Computed properties of BiTiO3 (R3m)

This crystal was modelled from BiFeO3 (R3m) by replacing Fe by Sc, then replacing Sc by Ti.

GPAW relaxed the cell in PBEsol, with GPAW's PBE PAW data sets, plane waves to 800 eV, Gaussian smearing of 0.1 eV. A copy was also relaxed with the machine-learned potential SevenNet-0.

Computing times, on virtual CPUs of a shared server
Method | k-points | One run
PBEsol (GPAW) | 8×8×8 | 2.1 min on 2 CPUs
SevenNet-0 | n/a | under 1 s on 1 CPU
One run is the wall time to compute the 5-atom cell from scratch, at fixed geometry with those k-points, plus any analysis of its bands, orbitals and charges, which differs between methods.

A machine-learned potential finds that this structure, once disturbed, distorts and gains at least 78 meV per atom. The density of states is a broadened average over interpolated bands, and can be 20% or more from the value at the Fermi level itself.

The crystal is trigonal (R3m). Its primitive cell in extended XYZ format, in Å:
5
Lattice="2.792 1.612 2.2983 -2.792 1.612 2.2983 0 -3.2239 2.2983" pbc="T T T"
O 0 1.56 5.245
O 1.351 -0.78 5.245
O -1.351 -0.78 5.245
Ti 0 0 6.538
Bi 0 0 3.425

Property | Method and value
Formation energy (eV/atom) | PBEsol gives −2.060, SevenNet-0 gives −2.073
Volume per atom (Å³) | PBEsol gives 12.41, SevenNet-0 gives 13.11
Density of states at E_F (states/eV per atom) | PBEsol gives 0.59

It has no band gap in PBEsol, and the states at the Fermi level are mainly Ti d.

At 0 K, SevenNet-0 finds a vibration that is very soft or unstable.